Relaxed structures: Ni2In3

One point defect at a time was put into Ni2In3: In vacancy (6-fold site); B interstitial. The perfect cell has 30 atoms. Its lattice was held, and the atoms relaxed.

A neutral In vacancy (6-fold site) in Ni2In3 (P-3m1), 30-atom cell, relaxed in PBE:
{"group": "P-31m", "cell": {"a": 7.677, "c": 10.739}, "sites": [["In", "1b", 0, 0, 0.5], ["In", "2c", "1/3", "2/3", 0], ["In", "2d", "1/3", "2/3", 0.5], ["In", "6k", 0, 0.3041, 0.17], ["In", "6k", 0, 0.3461, 0.6785], ["Ni", "6k", 0, 0.3313, 0.4295], ["Ni", "6k", 0, 0.3426, 0.9277]]}

A neutral B interstitial in Ni2In3 (P-3m1), 30-atom cell, relaxed in PBE:
{"group": "C2/m", "cell": {"a": 7.677, "b": 13.297, "c": 10.739, "beta": 90.0}, "sites": [["B", "2d", 0, 0.5, 0.5], ["In", "2a", 0, 0, 0], ["In", "2c", 0, 0, 0.5], ["In", "4g", 0, 0.3339, 0], ["In", "4h", 0, 0.3247, 0.5], ["In", "4i", 0.1668, 0.5, 0.8299], ["In", "4i", 0.1798, 0.5, 0.316], ["In", "8j", 0.1597, 0.1687, 0.3194], ["In", "8j", 0.1678, 0.1694, 0.825], ["Ni", "4i", 0.1678, 0.5, 0.0719], ["Ni", "4i", 0.1998, 0.5, 0.591], ["Ni", "8j", 0.1655, 0.167, 0.0697], ["Ni", "8j", 0.1714, 0.1648, 0.5709]]}
